Relaxed structures: Be

In pure Be, every Be atom was replaced by Sc, Zr or Hf. Each began in the structure of Be, and the atoms and the lattice relaxed within its symmetry.

Be (P63/mmc), relaxed in LAK (VASP):
{"group": "P6_3/mmc", "cell": {"a": 2.267, "c": 3.56}, "sites": [["Be", "2d", "1/3", "2/3", 0.75]]}

Hf (P63/mmc), relaxed in LAK (VASP):
{"group": "P6_3/mmc", "cell": {"a": 3.247, "c": 5.118}, "sites": [["Hf", "2d", "1/3", "2/3", 0.75]]}
